Zr2SnS5Te (P1)

Zr2SnS5Te was derived from Hf3S5Te (R3; itself made from HfS2 by substitution) by replacing 33.3% of the Hf by Sn in an ordered pattern, then replacing Hf by Zr.

How was it computed?
Our DFT code relaxed the cell in r2SCAN+D3(BJ), with our DFT code's soft PAW datasets, plane waves to 500 eV, Gaussian smearing of 0.1 eV. That geometry also served for the hybrid HSE06+D3(BJ) (VASP). A copy was also relaxed with rVV10 (our DFT code).

Computing times, on virtual CPUs of a shared AMD EPYC server
Method | k-points | One run
r2SCAN+D3(BJ) (our DFT code) | 6×6×6 | 3.8 min on 1 CPU
rVV10 (our DFT code) | 6×6×6 | 2.6 min on 1 CPU
r2SCAN+SOC (our DFT code) | 6×6×6 | 6.2 min on 4 CPUs
HISS+SOC (our DFT code) | 3×3×4 | 5.1 min on 4 CPUs
HSE06+D3(BJ) (VASP) | 3×3×4 | not given
One run is the wall time to compute the 9-atom cell from scratch, at fixed geometry with those k-points, plus any analysis of its bands, orbitals and charges, which differs between methods.

Spin-orbit coupling is left out of the properties listed below, though the crystal holds Te. The formation energy's elemental references include the S8 molecule.

What does the calculation predict?
Property | Method and value
Band gap (eV) | r2SCAN+D3(BJ) gives 0.48, HSE06+D3(BJ) gives 0.89, rVV10 gives 0.11
Formation energy (eV/atom) | r2SCAN+D3(BJ) gives −1.273, rVV10 gives −1.127
Volume per atom (Å³) | r2SCAN+D3(BJ) gives 25.09, rVV10 gives 25.56
Bulk modulus (GPa) | rVV10 gives 31

In r2SCAN+D3(BJ) the gap is indirect; the valence edge is mainly S p and Te p; the conduction edge is mainly Zr d and Sn s.

What is known of its stability?
At 0 K, r2SCAN+D3(BJ) finds no imaginary vibration at the zone centre.

Where are the atoms?
The crystal is triclinic, P1 (No. 1), with a = 6.435 Å, b = 6.510 Å, c = 7.169 Å, α = 63.8°, β = 64.6°, γ = 60.5°. Its sites are S (0.751, 0.727, 0.776), (0.252, 0.599, 0.239), (0.588, 0.921, 0.232), (0.403, 0.422, 0.777), (0.929, 0.243, 0.238); Te (0.085, 0.098, 0.708); Sn (0.351, 0.005, 0.980); Zr (0.646, 0.340, 0.025), (0.995, 0.644, 0.025).